Computed properties of CdCN2 (I-4m2)

CdCN2 was derived from BeCN2 (I-4m2) by replacing Be by Cd.

Our DFT code relaxed the cell in r2SCAN, with our DFT code's soft PAW datasets, plane waves to 500 eV, Gaussian smearing of 0.02 eV. That geometry also served for the hybrid HSE06 (Quantum ESPRESSO) and RPA@r2SCAN (VASP). A copy was also relaxed with PBEsol (VASP).

Computing times, on virtual CPUs of a shared AMD EPYC server
Method | k-points | One run
r2SCAN (our DFT code) | 10×10×10 | 38 s on 1 CPU
PBEsol (VASP) | 10×10×10 | not given
r2SCAN-L (VASP) | 10×10×10 | not given
r2SCAN (our DFT code, second run) | 10×10×10 | 26 s on 1 CPU
M06-SX (VASP) | 5×5×5 | not given
HSE06 (Quantum ESPRESSO) | 5×5×5 | not given
RPA@r2SCAN (VASP) | n/a | not given
HSE06+BSE (VASP) | 12×12×12 | not given
One run is the wall time to compute the 4-atom cell from scratch, at fixed geometry with those k-points, plus any analysis of its bands, orbitals and charges, which differs between methods. The time of a method with +BSE in its name includes its semilocal bands and screening, but not the run whose gap it borrows. The RPA's time for a cell covers about twenty starts of its program, on the primitive cell and several k-meshes, which count as one run.

The HSE06 k-mesh misses a band edge, which was reached by a step of 0.11 eV along the r2SCAN bands. The formation energy's elemental references include diamond-cubic C. The RPA's numerical error is about 5 meV per atom in a crystal with a clear gap and 15 in one without, or at times three times that, so it doesn't resolve smaller differences.

The crystal is tetragonal (I-4m2). Its primitive cell in extended XYZ format, in Å:
4
Lattice="0 -3.7043 0 -3.7043 0 0 1.8522 -1.8522 -4.8752" pbc="T T T"
Cd 0 0 0
C 0 -1.852 -2.438
N 0 -1.852 -3.662
N 0 -1.852 -1.213

Cd has 4 N at 2.21 Å.

At 0 K, r2SCAN finds no imaginary vibration at the zone centre, though LDA in our DFT code finds almost no stiffness against one strain.

Property | Method and value
Band gap (eV) | r2SCAN gives 2.36, HSE06 gives 3.23, PBEsol gives 2.12
Formation energy (eV/atom) | r2SCAN gives 0.019, PBEsol gives 0.083, RPA@r2SCAN gives 0.175
Volume per atom (Å³) | r2SCAN gives 16.72, PBEsol gives 16.65
Mean static permittivity | r2SCAN gives 7.3, PBEsol gives 7.1
Bulk modulus (GPa) | PBEsol gives 64
Harmonic-mean electron mass (m_e) | r2SCAN gives 0.696, PBEsol gives 0.733

In r2SCAN the gap is indirect; the valence edge is mainly N p; the conduction edge is mainly Cd s and N s. Excitons were added by the Bethe-Salpeter equation (HSE06+BSE, in VASP), on r2SCAN bands moved rigidly to the gap of HSE06. In tests, such excitons' binding energies lay 10 to 90% above those of published calculations. The ions are held still. In a polar crystal their screening weakens the real binding, at times severalfold if it is well under 1 eV. The equation's k-mesh and limited bands can put its refractive index 5% off, or 10% near the absorption edge. HSE06's gap is often 1 to 3 eV too narrow in a wide-gap crystal, and about 1 eV in a thin film, which puts the excitons too low by as much, and an index up to 15% too high. In HSE06+BSE, the lowest direct exciton's binding energy is 0.96 eV, the lowest bright exciton's energy is 3.34 eV and the mean refractive index at 589 nm is 1.96. The binding energy counts from the smallest direct gap, and that exciton is bright. The cohesive energies that follow leave out zero-point motion and spin-orbit coupling. Auxiliary-field quantum Monte Carlo (AFQMC, in our DFT code with VASP) gives a cohesive energy of 4.46 ± 0.05 eV/atom at the r2SCAN geometry, while PBEsol gives 4.97, r2SCAN gives 4.51, Hartree-Fock gives 2.54 and the RPA on Hartree-Fock's orbitals gives 4.03.